Relaxed structures: AgCuS

Films of AgCuS with (010) faces were cut to different thicknesses. Each has the bulk's composition, and bare surfaces. The in-plane lattice was held at the bulk's, and all atoms relaxed.

AgCuS (Cmcm), relaxed in LDA (CP2K):
{"group": "Cmcm", "cell": {"a": 3.852, "b": 6.728, "c": 7.94}, "sites": [["Ag", "4a", 0, 0, 0], ["Cu", "4c", 0, 0.4649, 0.25], ["S", "4c", 0, 0.2028, 0.75]]}

The (010) surface of AgCuS (Cmcm), 6.7 Å film, relaxed in LDA (CP2K):
12
Lattice="7.9399 0 0 0 3.8522 0 0 0 19.0175" pbc="T T F"
S 2.228 1.926 6.474
Cu 2.228 0 7.544
Ag 0.261 1.926 7.827
Ag 4.195 1.926 7.827
Cu 6.198 0 8.277
S 6.198 1.926 9.153
S 2.228 0 9.864
Cu 2.228 1.926 10.74
Ag 0.226 0 11.19
Ag 4.231 0 11.19
Cu 6.198 1.926 11.474
S 6.198 0 12.544

The (010) surface of AgCuS (Cmcm), 10.1 Å film, relaxed in LDA (CP2K):
18
Lattice="7.9399 0 0 0 3.8522 0 0 0 22.3799" pbc="T T F"
S 2.228 1.926 6.459
Cu 2.228 0 7.547
Ag 0.282 1.926 7.85
Ag 4.174 1.926 7.85
Cu 6.198 0 8.282
S 6.198 1.926 9.15
S 2.228 0 9.846
Cu 2.228 1.926 10.95
Ag 0.243 0 11.19
Ag 4.213 0 11.19
Cu 6.198 1.926 11.43
S 6.198 0 12.534
S 2.228 1.926 13.23
Cu 2.228 0 14.098
Ag 0.204 1.926 14.53
Ag 4.252 1.926 14.53
Cu 6.198 0 14.833
S 6.198 1.926 15.921

The (010) surface of AgCuS (Cmcm), 13.4 Å film, relaxed in LDA (CP2K):
24
Lattice="7.9399 0 0 0 3.8522 0 0 0 25.7423" pbc="T T F"
S 2.228 1.926 6.454
Cu 2.228 0 7.542
Ag 0.289 1.926 7.859
Ag 4.167 1.926 7.859
Cu 6.198 0 8.286
S 6.198 1.926 9.151
S 2.228 0 9.835
Cu 2.228 1.926 10.956
Ag 0.265 0 11.218
Ag 4.192 0 11.218
Cu 6.198 1.926 11.417
S 6.198 0 12.529
S 2.228 1.926 13.214
Cu 2.228 0 14.325
Ag 0.222 1.926 14.525
Ag 4.235 1.926 14.525
Cu 6.198 0 14.787
S 6.198 1.926 15.907
S 2.228 0 16.592
Cu 2.228 1.926 17.456
Ag 0.197 0 17.883
Ag 4.259 0 17.883
Cu 6.198 1.926 18.201
S 6.198 0 19.288
